Relaxed structures: TaS2

Shear strain was applied to TaS2 between [11-20] and [1-100]. The strain is the decrease of the right angle between them, in hundredths of a radian. Only the atoms relaxed in the strained cells.

TaS2 (R-3m), relaxed in optB86b-vdW (VASP):
{"group": "R-3m", "cell": {"a": 3.348, "c": 18.177}, "sites": [["S", "6c", 0, 0, 0.2483], ["Ta", "3a", 0, 0, 0]]}

TaS2 (R-3m), relaxed in vdW-DF2 (VASP):
{"group": "R-3m", "cell": {"a": 3.496, "c": 18.766}, "sites": [["S", "6c", 0, 0, 0.252], ["Ta", "3a", 0, 0, 0]]}

TaS2 (R-3m), +2.25% shear strain between [11-20] and [1-100], relaxed in r2SCAN+D3(BJ) (our DFT code):
{"group": "P-1", "cell": {"a": 3.329, "b": 3.362, "c": 6.341, "alpha": 74.83, "beta": 74.88, "gamma": 60.97}, "sites": [["S", "2i", 0.2497, 0.2539, 0.2511], ["Ta", "1a", 0, 0, 0]]}

TaS2 (R-3m), +2.25% shear strain between [11-20] and [1-100], relaxed in rVV10 (our DFT code):
{"group": "P-1", "cell": {"a": 3.371, "b": 3.404, "c": 6.381, "alpha": 74.74, "beta": 74.79, "gamma": 60.97}, "sites": [["S", "2i", 0.2488, 0.2531, 0.2536], ["Ta", "1a", 0, 0, 0]]}

TaS2 (R-3m), +2.25% shear strain between [11-20] and [1-100], relaxed in HSE06+D3(BJ) (our DFT code):
{"group": "P-1", "cell": {"a": 3.272, "b": 3.304, "c": 6.147, "alpha": 74.62, "beta": 74.67, "gamma": 60.97}, "sites": [["S", "2i", 0.2461, 0.25, 0.262], ["Ta", "1a", 0, 0, 0]]}

TaS2 (R-3m), +2.25% shear strain between [11-20] and [1-100], relaxed in rev-vdW-DF2 (CP2K):
{"group": "P-1", "cell": {"a": 3.315, "b": 3.348, "c": 6.3, "alpha": 74.8, "beta": 74.85, "gamma": 60.97}, "sites": [["S", "2i", 0.2481, 0.2524, 0.2559], ["Ta", "1a", 0, 0, 0]]}

TaS2 (R-3m), +4.5% shear strain between [11-20] and [1-100], relaxed in r2SCAN+D3(BJ) (our DFT code):
{"group": "P-1", "cell": {"a": 3.297, "b": 3.363, "c": 6.336, "alpha": 75.02, "beta": 75.13, "gamma": 61.95}, "sites": [["S", "2i", 0.2499, 0.2581, 0.251], ["Ta", "1a", 0, 0, 0]]}

TaS2 (R-3m), +4.5% shear strain between [11-20] and [1-100], relaxed in rVV10 (our DFT code):
{"group": "P-1", "cell": {"a": 3.338, "b": 3.405, "c": 6.375, "alpha": 74.92, "beta": 75.03, "gamma": 61.95}, "sites": [["S", "2i", 0.249, 0.2574, 0.2535], ["Ta", "1a", 0, 0, 0]]}

TaS2 (R-3m), +4.5% shear strain between [11-20] and [1-100], relaxed in HSE06+D3(BJ) (our DFT code):
{"group": "P-1", "cell": {"a": 3.24, "b": 3.305, "c": 6.142, "alpha": 74.81, "beta": 74.92, "gamma": 61.95}, "sites": [["S", "2i", 0.2464, 0.2544, 0.2618], ["Ta", "1a", 0, 0, 0]]}

TaS2 (R-3m), +4.5% shear strain between [11-20] and [1-100], relaxed in rev-vdW-DF2 (CP2K):
{"group": "P-1", "cell": {"a": 3.283, "b": 3.349, "c": 6.295, "alpha": 74.98, "beta": 75.09, "gamma": 61.95}, "sites": [["S", "2i", 0.2483, 0.2567, 0.2558], ["Ta", "1a", 0, 0, 0]]}

TaS2 (R-3m), +6.75% shear strain between [11-20] and [1-100], relaxed in r2SCAN+D3(BJ) (our DFT code):
{"group": "P-1", "cell": {"a": 3.264, "b": 3.364, "c": 6.33, "alpha": 75.2, "beta": 75.37, "gamma": 62.93}, "sites": [["S", "2i", 0.2503, 0.2621, 0.251], ["Ta", "1a", 0, 0, 0]]}

TaS2 (R-3m), +6.75% shear strain between [11-20] and [1-100], relaxed in rVV10 (our DFT code):
{"group": "P-1", "cell": {"a": 3.305, "b": 3.406, "c": 6.369, "alpha": 75.11, "beta": 75.28, "gamma": 62.93}, "sites": [["S", "2i", 0.2494, 0.2615, 0.2535], ["Ta", "1a", 0, 0, 0]]}

TaS2 (R-3m), +6.75% shear strain between [11-20] and [1-100], relaxed in optB86b-vdW (VASP):
{"group": "P-1", "cell": {"a": 3.25, "b": 3.349, "c": 6.342, "alpha": 75.3, "beta": 75.47, "gamma": 62.93}, "sites": [["S", "2i", 0.249, 0.2613, 0.2548], ["Ta", "1a", 0, 0, 0]]}

TaS2 (R-3m), +6.75% shear strain between [11-20] and [1-100], relaxed in vdW-DF2 (VASP):
{"group": "P-1", "cell": {"a": 3.395, "b": 3.498, "c": 6.554, "alpha": 75.14, "beta": 75.31, "gamma": 62.93}, "sites": [["S", "2i", 0.2523, 0.2645, 0.2439], ["Ta", "1a", 0, 0, 0]]}

TaS2 (R-3m), +6.75% shear strain between [11-20] and [1-100], relaxed in r2SCAN+rVV10 (VASP):
{"group": "P-1", "cell": {"a": 3.271, "b": 3.371, "c": 6.356, "alpha": 75.24, "beta": 75.4, "gamma": 62.93}, "sites": [["S", "2i", 0.2505, 0.2623, 0.2502], ["Ta", "1a", 0, 0, 0]]}

TaS2 (R-3m), +6.75% shear strain between [11-20] and [1-100], relaxed in HSE06+D3(BJ) (our DFT code):
{"group": "P-1", "cell": {"a": 3.208, "b": 3.306, "c": 6.136, "alpha": 75.0, "beta": 75.17, "gamma": 62.93}, "sites": [["S", "2i", 0.2469, 0.2588, 0.2616], ["Ta", "1a", 0, 0, 0]]}

TaS2 (R-3m), +6.75% shear strain between [11-20] and [1-100], relaxed in rev-vdW-DF2 (CP2K):
{"group": "P-1", "cell": {"a": 3.251, "b": 3.35, "c": 6.289, "alpha": 75.17, "beta": 75.34, "gamma": 62.93}, "sites": [["S", "2i", 0.2487, 0.2609, 0.2557], ["Ta", "1a", 0, 0, 0]]}
